Relaxed structures: Mg3Zn2O5

Films of Mg3Zn2O5 with (100) faces were cut to different thicknesses. Each has the bulk's composition, and bare surfaces. Indices refer to the conventional cell of the ordered crystal (C2/m). On the cubic axes of the simpler crystal in which Mg and Zn aren't told apart, (100) is of the type {211}. The in-plane lattice was held at the bulk's, and all atoms relaxed.

Mg3Zn2O5 (C2/m), relaxed in PBEsol (Quantum ESPRESSO):
{"group": "C2/m", "cell": {"a": 9.913, "b": 3.0, "c": 7.335, "beta": 119.52}, "sites": [["Mg", "2b", 0, 0.5, 0], ["Mg", "4i", 0.0998, 0, 0.4027], ["O", "2d", 0, 0.5, 0.5], ["O", "4i", 0.0966, 0, 0.8993], ["O", "4i", 0.1973, 0.5, 0.3023], ["Zn", "4i", 0.2021, 0.5, 0.8018]]}

The (100) surface of Mg3Zn2O5 (C2/m), 4.3 Å film, relaxed in PBEsol (Quantum ESPRESSO):
10
Lattice="7.3351 0 0 0 3.0004 0 0 0 16.4896" pbc="T T F"
Zn 0.138 0 6.778
O 3.739 0 6.785
O 1.137 1.5 7.223
Mg 4.735 1.5 7.301
Mg 2.443 0 8.245
O 6.111 0 8.245
Mg 0.151 1.5 9.189
O 3.749 1.5 9.266
O 1.148 0 9.705
Zn 4.749 0 9.712

The (100) surface of Mg3Zn2O5 (C2/m), 8.6 Å film, relaxed in PBEsol (Quantum ESPRESSO):
20
Lattice="7.3351 0 0 0 3.0004 0 0 0 20.8038" pbc="T T F"
O 3.924 0 6.605
Zn 0.263 0 6.773
Mg 4.858 1.5 7.279
O 1.266 1.5 7.386
Mg 2.649 0 8.054
O 6.232 0 8.153
Mg 0.011 1.5 9.149
O 3.699 1.5 9.107
O 1.202 0 9.967
Zn 4.856 0 10.021
Zn 2.474 1.5 10.783
O 6.128 1.5 10.836
O 3.631 0 11.697
Mg 7.319 0 11.655
O 1.098 1.5 12.651
Mg 4.681 1.5 12.75
O 6.064 0 13.418
Mg 2.472 0 13.524
Zn 7.067 1.5 14.031
O 3.406 1.5 14.198

The (100) surface of Mg3Zn2O5 (C2/m), 12.9 Å film, relaxed in PBEsol (Quantum ESPRESSO):
30
Lattice="7.3351 0 0 0 3.0004 0 0 0 25.1179" pbc="T T F"
O 3.875 0 6.635
Zn 0.243 0 6.769
Mg 4.827 1.5 7.287
O 1.241 1.5 7.382
Mg 2.605 0 8.092
O 6.204 0 8.152
Mg 0.008 1.5 9.149
O 3.691 1.5 9.14
O 1.207 0 9.926
Zn 4.865 0 9.987
Zn 2.45 1.5 10.794
O 6.141 1.5 10.823
Mg 0.024 0 11.705
O 3.677 0 11.755
O 1.219 1.5 12.559
Mg 4.887 1.5 12.559
Mg 2.414 0 13.413
O 6.097 0 13.363
O 3.632 1.5 14.295
Zn 7.323 1.5 14.324
Zn 4.909 0 15.131
O 1.231 0 15.192
Mg 2.431 1.5 15.968
O 6.083 1.5 15.978
O 3.569 0 16.966
Mg 7.169 0 17.026
O 1.198 1.5 17.736
Mg 4.947 1.5 17.831
Zn 2.195 0 18.349
O 5.899 0 18.483

The (100) surface of Mg3Zn2O5 (C2/m), 17.3 Å film, relaxed in PBEsol (Quantum ESPRESSO):
40
Lattice="7.3351 0 0 0 3.0004 0 0 0 29.4321" pbc="T T F"
O 3.876 0 6.63
Zn 0.24 0 6.764
Mg 4.829 1.5 7.288
O 1.24 1.5 7.377
Mg 2.603 0 8.089
O 6.205 0 8.154
Mg 0.011 1.5 9.147
O 3.695 1.5 9.133
O 1.213 0 9.917
Zn 4.868 0 9.983
Zn 2.457 1.5 10.79
O 6.148 1.5 10.828
Mg 0.034 0 11.697
O 3.688 0 11.744
O 1.225 1.5 12.545
Mg 4.886 1.5 12.558
Mg 2.427 0 13.414
O 6.106 0 13.385
O 3.637 1.5 14.272
Zn 7.331 1.5 14.301
Zn 4.886 0 15.131
O 1.244 0 15.16
Mg 2.455 1.5 16.018
O 6.11 1.5 16.048
O 3.657 0 16.887
Mg 7.331 0 16.874
O 1.194 1.5 17.688
Mg 4.848 1.5 17.735
Zn 2.425 0 18.642
O 6.068 0 18.604
Zn 0.014 1.5 19.449
O 3.669 1.5 19.515
O 1.187 0 20.299
Mg 4.871 0 20.285
Mg 2.278 1.5 21.343
O 6.012 1.5 21.278
Mg 0.053 0 22.144
O 3.642 0 22.055
Zn 4.642 1.5 22.668
O 1.005 1.5 22.802
